Relaxed structures: Sc3PtZn2

In Sc3PtZn2, every Pt atom was replaced by Ni or Ag. Each began in the structure of Sc3PtZn2, and the atoms and the lattice relaxed within its symmetry.

Sc3PtZn2 (P-3m1), relaxed in r2SCAN (VASP):
{"group": "P-3m1", "cell": {"a": 4.677, "c": 5.738}, "sites": [["Pt", "1b", 0, 0, 0.5], ["Sc", "1a", 0, 0, 0], ["Sc", "2d", "1/3", "2/3", 0.3405], ["Zn", "2d", "1/3", "2/3", 0.8466]]}

Sc3PtZn2 (P-3m1), relaxed in PBEsol (VASP):
{"group": "P-3m1", "cell": {"a": 4.637, "c": 5.686}, "sites": [["Pt", "1b", 0, 0, 0.5], ["Sc", "1a", 0, 0, 0], ["Sc", "2d", "1/3", "2/3", 0.3403], ["Zn", "2d", "1/3", "2/3", 0.8472]]}

Sc3PtZn2 (P-3m1), relaxed in MS-B86bl (VASP):
{"group": "P-3m1", "cell": {"a": 4.7, "c": 5.756}, "sites": [["Pt", "1b", 0, 0, 0.5], ["Sc", "1a", 0, 0, 0], ["Sc", "2d", "1/3", "2/3", 0.341], ["Zn", "2d", "1/3", "2/3", 0.8442]]}

Sc3NiZn2 (P-3m1), relaxed in r2SCAN (VASP):
{"group": "P-3m1", "cell": {"a": 4.62, "c": 5.68}, "sites": [["Ni", "1b", 0, 0, 0.5], ["Sc", "1a", 0, 0, 0], ["Sc", "2d", "1/3", "2/3", 0.3457], ["Zn", "2d", "1/3", "2/3", 0.8433]]}

Sc3NiZn2 (P-3m1), relaxed in PBEsol (VASP):
{"group": "P-3m1", "cell": {"a": 4.577, "c": 5.633}, "sites": [["Ni", "1b", 0, 0, 0.5], ["Sc", "1a", 0, 0, 0], ["Sc", "2d", "1/3", "2/3", 0.3464], ["Zn", "2d", "1/3", "2/3", 0.8455]]}

Sc3NiZn2 (P-3m1), relaxed in MS-B86bl (VASP):
{"group": "P-3m1", "cell": {"a": 4.644, "c": 5.713}, "sites": [["Ni", "1b", 0, 0, 0.5], ["Sc", "1a", 0, 0, 0], ["Sc", "2d", "1/3", "2/3", 0.345], ["Zn", "2d", "1/3", "2/3", 0.8421]]}

Sc3AgZn2 (P-3m1), relaxed in PBEsol (VASP):
{"group": "P-3m1", "cell": {"a": 4.713, "c": 5.774}, "sites": [["Ag", "1b", 0, 0, 0.5], ["Sc", "1a", 0, 0, 0], ["Sc", "2d", "1/3", "2/3", 0.3272], ["Zn", "2d", "1/3", "2/3", 0.835]]}

Sc3AgZn2 (P-3m1), relaxed in MS-B86bl (VASP):
{"group": "P-3m1", "cell": {"a": 4.794, "c": 5.842}, "sites": [["Ag", "1b", 0, 0, 0.5], ["Sc", "1a", 0, 0, 0], ["Sc", "2d", "1/3", "2/3", 0.329], ["Zn", "2d", "1/3", "2/3", 0.8326]]}

Sc3NiZn2 (P-3m1), held on the lattice of Sc3PtZn2, relaxed in r2SCAN (VASP):
{"group": "P-3m1", "cell": {"a": 4.678, "c": 5.739}, "sites": [["Ni", "1b", 0, 0, 0.5], ["Sc", "1a", 0, 0, 0], ["Sc", "2d", "1/3", "2/3", 0.3457], ["Zn", "2d", "1/3", "2/3", 0.8431]]}

Sc3NiZn2 (P-3m1), held on the lattice of Sc3PtZn2, relaxed in PBEsol (VASP):
{"group": "P-3m1", "cell": {"a": 4.637, "c": 5.686}, "sites": [["Ni", "1b", 0, 0, 0.5], ["Sc", "1a", 0, 0, 0], ["Sc", "2d", "1/3", "2/3", 0.3462], ["Zn", "2d", "1/3", "2/3", 0.8448]]}

Sc3NiZn2 (P-3m1), held on the lattice of Sc3PtZn2, relaxed in MS-B86bl (VASP):
{"group": "P-3m1", "cell": {"a": 4.697, "c": 5.76}, "sites": [["Ni", "1b", 0, 0, 0.5], ["Sc", "1a", 0, 0, 0], ["Sc", "2d", "1/3", "2/3", 0.3451], ["Zn", "2d", "1/3", "2/3", 0.8432]]}
